Relaxed structures: Co3NiSi8

In Co3NiSi8, every Ni atom was replaced by Ru, Pd, Ir or Pt. Each began in the structure of Co3NiSi8, and the atoms and the lattice relaxed within its symmetry.

Co3PdSi8 (Cmmm), relaxed in PBEsol (VASP):
{"group": "Cmmm", "cell": {"a": 7.611, "b": 10.972, "c": 3.788}, "sites": [["Co", "2c", 0, 0.5, 0.5], ["Co", "4e", 0.25, 0.25, 0], ["Pd", "2d", 0, 0, 0.5], ["Si", "4i", 0, 0.1395, 0], ["Si", "4i", 0, 0.377, 0], ["Si", "8q", 0.2371, 0.3694, 0.5]]}

Co3IrSi8 (Cmmm), relaxed in PBEsol (VASP):
{"group": "Cmmm", "cell": {"a": 7.606, "b": 10.913, "c": 3.803}, "sites": [["Co", "2c", 0, 0.5, 0.5], ["Co", "4e", 0.25, 0.25, 0], ["Ir", "2d", 0, 0, 0.5], ["Si", "4i", 0, 0.1378, 0], ["Si", "4i", 0, 0.3765, 0], ["Si", "8q", 0.2388, 0.3695, 0.5]]}

Co3PdSi8 (Cmmm), held on the lattice of Co3NiSi8, relaxed in PBEsol (VASP):
{"group": "Cmmm", "cell": {"a": 7.539, "b": 10.645, "c": 3.758}, "sites": [["Co", "2c", 0, 0.5, 0.5], ["Co", "4e", 0.25, 0.25, 0], ["Pd", "2d", 0, 0, 0.5], ["Si", "4i", 0, 0.1387, 0], ["Si", "4i", 0, 0.3772, 0], ["Si", "8q", 0.2366, 0.3699, 0.5]]}
